Relaxed structures: Zr2S

In Zr2S, every S atom was replaced by O, Se or Te. Each began in the structure of Zr2S, and the atoms and the lattice relaxed within its symmetry.

Zr2S (P-3m1), relaxed in mBEEF (VASP):
{"group": "P-3m1", "cell": {"a": 3.518, "c": 5.637}, "sites": [["S", "1a", 0, 0, 0], ["Zr", "2d", "1/3", "2/3", 0.2822]]}

Zr2S (P-3m1), relaxed in HSE12s (our DFT code):
{"group": "P-3m1", "cell": {"a": 3.511, "c": 5.62}, "sites": [["S", "1a", 0, 0, 0], ["Zr", "2d", "1/3", "2/3", 0.2789]]}

Zr2S (P-3m1), relaxed in vdW-DF-cx (SIESTA):
{"group": "P-3m1", "cell": {"a": 3.507, "c": 5.591}, "sites": [["S", "1a", 0, 0, 0], ["Zr", "2d", "1/3", "2/3", 0.2806]]}

Zr2O (P-3m1), relaxed in HSE12s (our DFT code):
{"group": "P-3m1", "cell": {"a": 3.257, "c": 5.166}, "sites": [["O", "1a", 0, 0, 0], ["Zr", "2d", "1/3", "2/3", 0.2581]]}

Zr2Se (P-3m1), relaxed in r2SCAN (our DFT code):
{"group": "P-3m1", "cell": {"a": 3.552, "c": 6.037}, "sites": [["Se", "1a", 0, 0, 0], ["Zr", "2d", "1/3", "2/3", 0.3051]]}

Zr2Se (P-3m1), relaxed in PBEsol (VASP):
{"group": "P-3m1", "cell": {"a": 3.514, "c": 5.963}, "sites": [["Se", "1a", 0, 0, 0], ["Zr", "2d", "1/3", "2/3", 0.3033]]}

Zr2Se (P-3m1), relaxed in LDA (our DFT code):
{"group": "P-3m1", "cell": {"a": 3.491, "c": 5.898}, "sites": [["Se", "1a", 0, 0, 0], ["Zr", "2d", "1/3", "2/3", 0.3028]]}

Zr2Se (P-3m1), relaxed in mBEEF (VASP):
{"group": "P-3m1", "cell": {"a": 3.545, "c": 6.006}, "sites": [["Se", "1a", 0, 0, 0], ["Zr", "2d", "1/3", "2/3", 0.3052]]}

Zr2Se (P-3m1), relaxed in HSE06 (our DFT code):
{"group": "P-3m1", "cell": {"a": 3.527, "c": 6.031}, "sites": [["Se", "1a", 0, 0, 0], ["Zr", "2d", "1/3", "2/3", 0.305]]}

Zr2Se (P-3m1), relaxed in HSE12s (our DFT code):
{"group": "P-3m1", "cell": {"a": 3.53, "c": 6.018}, "sites": [["Se", "1a", 0, 0, 0], ["Zr", "2d", "1/3", "2/3", 0.3038]]}

Zr2Te (P-3m1), relaxed in r2SCAN (our DFT code):
{"group": "P-3m1", "cell": {"a": 3.647, "c": 6.454}, "sites": [["Te", "1a", 0, 0, 0], ["Zr", "2d", "1/3", "2/3", 0.3226]]}

Zr2Te (P-3m1), relaxed in PBEsol (VASP):
{"group": "P-3m1", "cell": {"a": 3.575, "c": 6.437}, "sites": [["Te", "1a", 0, 0, 0], ["Zr", "2d", "1/3", "2/3", 0.3236]]}

Zr2Te (P-3m1), relaxed in LDA (our DFT code):
{"group": "P-3m1", "cell": {"a": 3.55, "c": 6.38}, "sites": [["Te", "1a", 0, 0, 0], ["Zr", "2d", "1/3", "2/3", 0.3236]]}

Zr2Te (P-3m1), relaxed in mBEEF (VASP):
{"group": "P-3m1", "cell": {"a": 3.617, "c": 6.416}, "sites": [["Te", "1a", 0, 0, 0], ["Zr", "2d", "1/3", "2/3", 0.3222]]}

Zr2Te (P-3m1), relaxed in HSE06 (our DFT code):
{"group": "P-3m1", "cell": {"a": 3.615, "c": 6.45}, "sites": [["Te", "1a", 0, 0, 0], ["Zr", "2d", "1/3", "2/3", 0.3227]]}

Zr2Te (P-3m1), relaxed in HSE12s (our DFT code):
{"group": "P-3m1", "cell": {"a": 3.618, "c": 6.446}, "sites": [["Te", "1a", 0, 0, 0], ["Zr", "2d", "1/3", "2/3", 0.3222]]}

Zr2Te (P-3m1), relaxed in vdW-DF-cx (SIESTA):
{"group": "P-3m1", "cell": {"a": 3.6, "c": 6.47}, "sites": [["Te", "1a", 0, 0, 0], ["Zr", "2d", "1/3", "2/3", 0.3253]]}

Zr2Se (P-3m1), held on the lattice of Zr2S, relaxed in r2SCAN (our DFT code):
{"group": "P-3m1", "cell": {"a": 3.528, "c": 5.657}, "sites": [["Se", "1a", 0, 0, 0], ["Zr", "2d", "1/3", "2/3", 0.3003]]}

Zr2Se (P-3m1), held on the lattice of Zr2S, relaxed in PBEsol (VASP):
{"group": "P-3m1", "cell": {"a": 3.516, "c": 5.521}, "sites": [["Se", "1a", 0, 0, 0], ["Zr", "2d", "1/3", "2/3", 0.2974]]}

Zr2Se (P-3m1), held on the lattice of Zr2S, relaxed in LDA (our DFT code):
{"group": "P-3m1", "cell": {"a": 3.495, "c": 5.467}, "sites": [["Se", "1a", 0, 0, 0], ["Zr", "2d", "1/3", "2/3", 0.2974]]}

Zr2Se (P-3m1), held on the lattice of Zr2S, relaxed in mBEEF (VASP):
{"group": "P-3m1", "cell": {"a": 3.517, "c": 5.638}, "sites": [["Se", "1a", 0, 0, 0], ["Zr", "2d", "1/3", "2/3", 0.2997]]}

Zr2Se (P-3m1), held on the lattice of Zr2S, relaxed in HSE06 (our DFT code):
{"group": "P-3m1", "cell": {"a": 3.511, "c": 5.626}, "sites": [["Se", "1a", 0, 0, 0], ["Zr", "2d", "1/3", "2/3", 0.2992]]}

Zr2Se (P-3m1), held on the lattice of Zr2S, relaxed in HSE12s (our DFT code):
{"group": "P-3m1", "cell": {"a": 3.511, "c": 5.621}, "sites": [["Se", "1a", 0, 0, 0], ["Zr", "2d", "1/3", "2/3", 0.298]]}
